Computed properties of LaRuRhP2 (I-4m2)

LaRuRhP2 was derived from SrRuRhP2 (I-4m2) by replacing Sr by La.

We optimised the atoms and lattice with plane-wave r2SCAN in our DFT code, keeping the symmetry. For comparison we relaxed it with the hybrid HSE06 (our DFT code).

Computing times, on virtual CPUs of a shared Intel Xeon server
Method | k-points | One run
r2SCAN (our DFT code) | 10×10×10 | 82 s on 1 CPU
LAK (VASP) | 10×10×10 | not given
r2SCAN-L (VASP) | 10×10×10 | not given
HSE03 (our DFT code) | 8×8×8 | 1.8 min on 4 CPUs
HSE06 (our DFT code) | 8×8×8 | 2 min on 4 CPUs
One run is the wall time to compute the 5-atom cell from scratch, at fixed geometry with those k-points, plus any analysis of its bands, orbitals and charges, which differs between methods.

The formation energy's elemental references include orthorhombic P. The plasma energy is the unscreened one, from the bands' slopes on the Fermi surface, which was sampled on a fine grid of its own, and not on the k-mesh. It is not the plasmon's energy, which is shifted by transitions between bands. Among metals that have been measured, Drude fits to optical data mostly come within 10% of such values for simple and noble metals. They are up to about 40% lower for transition metals and their compounds, and lower still for strongly correlated ones. The mean over directions is a root mean square. The product ρλ of resistivity and mean free path follows from the Fermi surface alone, which was sampled on a fine grid of its own, and not on the k-mesh. It assumes one mean free path λ for all electrons, and gives neither ρ nor λ by itself. The smaller it is, the less resistivity a thin film's or wire's surfaces add. As a guide to real films it is rough: among metals that have been measured, fits to resistivity against thickness match it for some, and are larger for most, at times tenfold. The mean over directions is a harmonic one. HSE06 tends to make a metal's bands too wide and its moments too large, so a GGA is often nearer to measurement.

The crystal is tetragonal (I-4m2). Its primitive cell in JSON:
{"lattice_angstrom": [[-3.9486, 0.0, 0.0], [0.0, 3.9486, 0.0], [1.9743, -1.9743, -5.7394]], "species": ["P", "P", "La", "Ru", "Rh"], "fractional": [[0.6424, 0.6424, 0.2848], [0.3576, 0.3576, 0.7152], [0.0, 0.0, 0.0], [0.25, 0.75, 0.5], [0.75, 0.25, 0.5]]}

Method | Formation energy (eV/atom) | Volume per atom (Å³) | Drude plasma energy (mean over directions), in eV | Resistivity times mean free path, ρλ (mean over directions), in 10⁻¹⁶ Ω m²
r2SCAN | −1.192 | 17.90 | 3.93 | 18.3
HSE06 | −1.286 | 17.53 | n/a | n/a

It has no band gap in r2SCAN. It has none in HSE03 or HSE06 either.

At 0 K, PBEsol in our DFT code finds an imaginary vibration in a supercell of 320 atoms, which may only come from too few k-points, though HSE06 finds no imaginary vibration at the zone centre.